Relaxed structures: Mg2CdZnTe4

One point defect at a time was put into Mg2CdZnTe4: Cd-on-Zn antisite; Mg-on-Cd antisite. The perfect cell has 32 atoms. Its lattice was held, and the atoms relaxed.

Mg2CdZnTe4 (Cm), relaxed in r2SCAN (VASP):
{"group": "Cm", "cell": {"a": 14.996, "b": 4.514, "c": 7.849, "beta": 99.9}, "sites": [["Cd", "2a", 0.4994, 0, 0.4985], ["Mg", "2a", 0.2481, 0.5, 0.2442], ["Mg", "2a", 0.2528, 0, 0.7556], ["Te", "2a", 0.0585, 0.5, 0.1719], ["Te", "2a", 0.0636, 0, 0.7032], ["Te", "2a", 0.3072, 0, 0.4355], ["Te", "2a", 0.3204, 0.5, 0.9406], ["Zn", "2a", 0.0002, 0, 0.0004]]}

Mg2CdZnTe4 (Cm), relaxed in PBEsol (VASP):
{"group": "Cm", "cell": {"a": 14.925, "b": 4.487, "c": 7.796, "beta": 99.89}, "sites": [["Cd", "2a", 0.4997, 0, 0.4983], ["Mg", "2a", 0.2478, 0.5, 0.2444], ["Mg", "2a", 0.2524, 0, 0.7558], ["Te", "2a", 0.0577, 0.5, 0.1716], ["Te", "2a", 0.0628, 0, 0.7023], ["Te", "2a", 0.3084, 0, 0.4361], ["Te", "2a", 0.3212, 0.5, 0.9411], ["Zn", "2a", 0.0003, 0, 0.0004]]}

A neutral Cd-on-Zn antisite in Mg2CdZnTe4 (Cm), 32-atom cell, relaxed in r2SCAN (VASP):
32
Lattice="-7.4979 -6.7714 -0.0107 -6.1375 2.2571 -7.7406 1.3604 -9.0286 -7.7298" pbc="T T T"
Te -11.648 -11.272 -14.17
Mg -8.921 -11.284 -13.57
Te -8.239 -9.026 -12.124
Cd -5.464 -8.997 -11.589
Cd -5.459 -4.542 -11.643
Te -4.705 -2.257 -10.164
Te -4.796 -11.269 -10.041
Te -4.77 -6.753 -10.014
Mg -9.474 -9.027 -9.652
Mg -2.008 -6.767 -9.616
Mg -9.545 -4.546 -9.646
Te -8.754 -11.281 -8.199
Te -1.256 -9.028 -8.195
Te -8.745 -6.776 -8.199
Te -8.899 -2.262 -8.233
Zn -6.145 -15.771 -7.744
Zn -6.142 -11.283 -7.745
Zn -6.136 -6.794 -7.74
Cd -6.128 -2.257 -7.725
Te -5.488 -9.041 -6.434
Te -5.459 -4.638 -6.326
Te -5.452 0.13 -6.337
Mg -2.751 -9.032 -5.852
Mg -10.212 -6.746 -5.84
Mg -2.721 -4.542 -5.827
Te -2.113 -6.797 -4.351
Te -9.605 -4.494 -4.359
Te -2.138 -2.259 -4.374
Cd -6.84 -9.02 -3.936
Cd -6.822 -4.526 -3.839
Te -6.165 -6.806 -2.303
Mg -3.401 -2.236 -1.91

A neutral Cd-on-Zn antisite in Mg2CdZnTe4 (Cm), 32-atom cell, relaxed in PBEsol (VASP):
32
Lattice="-7.4626 -6.7301 -0.0124 -6.1103 2.2434 -7.6902 1.3523 -8.9735 -7.6778" pbc="T T T"
Te -11.605 -11.199 -14.077
Mg -8.884 -11.216 -13.48
Te -8.187 -8.969 -12.042
Cd -5.434 -4.515 -11.565
Cd -5.437 -8.941 -11.512
Te -4.699 -2.243 -10.099
Te -4.786 -11.2 -9.98
Te -4.763 -6.712 -9.95
Mg -9.439 -8.971 -9.591
Mg -2.008 -6.727 -9.555
Mg -9.507 -4.519 -9.585
Te -8.845 -2.248 -8.178
Te -8.705 -11.212 -8.148
Te -1.239 -8.972 -8.138
Te -8.694 -6.735 -8.145
Zn -6.114 -15.669 -7.689
Zn -6.116 -11.213 -7.699
Zn -6.107 -6.765 -7.681
Cd -6.099 -2.244 -7.672
Te -5.475 -8.992 -6.388
Te -5.447 -4.61 -6.287
Te -5.439 0.128 -6.297
Mg -2.744 -8.976 -5.816
Mg -10.17 -6.705 -5.807
Mg -2.714 -4.513 -5.793
Te -2.089 -6.754 -4.321
Te -9.542 -4.468 -4.33
Te -2.114 -2.245 -4.344
Cd -6.808 -8.965 -3.907
Cd -6.785 -4.499 -3.815
Te -6.147 -6.764 -2.292
Mg -3.389 -2.22 -1.898

A neutral Mg-on-Cd antisite in Mg2CdZnTe4 (Cm), 32-atom cell, relaxed in r2SCAN (VASP):
32
Lattice="-7.4979 -6.7714 -0.0107 -6.1375 2.2571 -7.7406 1.3604 -9.0286 -7.7298" pbc="T T T"
Te -11.63 -11.288 -14.149
Mg -8.884 -11.293 -13.582
Te -8.259 -9.03 -12.106
Cd -5.46 -9.037 -11.614
Cd -5.465 -4.514 -11.615
Te -4.79 -11.321 -10.054
Te -4.778 -6.774 -10.034
Te -4.781 -2.253 -10.033
Mg -9.511 -9.029 -9.633
Mg -2.01 -6.772 -9.631
Mg -9.521 -4.513 -9.636
Te -8.752 -11.287 -8.201
Te -1.254 -9.03 -8.194
Te -8.751 -6.769 -8.204
Te -8.751 -2.257 -8.202
Zn -6.133 -11.288 -7.743
Zn -6.133 -6.769 -7.737
Zn -6.134 -2.259 -7.736
Te -5.495 -9.032 -6.414
Te -5.514 -4.514 -6.382
Te -5.491 0.005 -6.412
Mg -10.245 -6.765 -5.853
Mg -2.749 -9.029 -5.846
Mg -2.761 -4.513 -5.849
Te -2.124 -6.77 -4.367
Te -9.579 -4.514 -4.37
Te -2.123 -2.257 -4.367
Cd -6.823 -9.02 -3.884
Mg -6.832 -4.514 -3.886
Te -6.15 -6.736 -2.325
Mg -3.384 -2.258 -1.896
Zn -7.494 -6.771 -0.014

A neutral Mg-on-Cd antisite in Mg2CdZnTe4 (Cm), 32-atom cell, relaxed in PBEsol (VASP):
32
Lattice="-7.4626 -6.7301 -0.0124 -6.1103 2.2434 -7.6902 1.3523 -8.9735 -7.6778" pbc="T T T"
Te -11.592 -11.218 -14.058
Mg -8.854 -11.222 -13.497
Te -8.206 -8.976 -12.025
Cd -5.434 -8.983 -11.538
Cd -5.439 -4.486 -11.538
Te -4.776 -11.241 -9.982
Te -4.771 -6.734 -9.976
Te -4.772 -2.238 -9.974
Mg -9.475 -8.973 -9.572
Mg -2.012 -6.731 -9.566
Mg -9.481 -4.488 -9.571
Te -8.7 -11.218 -8.148
Te -1.238 -8.973 -8.136
Te -8.698 -6.73 -8.147
Te -8.699 -2.243 -8.147
Zn -6.104 -11.217 -7.688
Zn -6.103 -6.728 -7.687
Zn -13.568 -4.487 -7.702
Zn -6.104 -2.245 -7.686
Te -5.481 -8.974 -6.371
Te -5.49 -4.486 -6.357
Te -5.481 0.002 -6.371
Mg -2.742 -8.974 -5.808
Mg -10.206 -6.727 -5.819
Mg -2.748 -4.486 -5.812
Te -2.099 -6.729 -4.334
Te -9.535 -4.487 -4.344
Te -2.098 -2.243 -4.334
Cd -6.788 -8.964 -3.86
Mg -6.797 -4.487 -3.865
Te -6.129 -6.706 -2.305
Mg -3.37 -2.243 -1.882
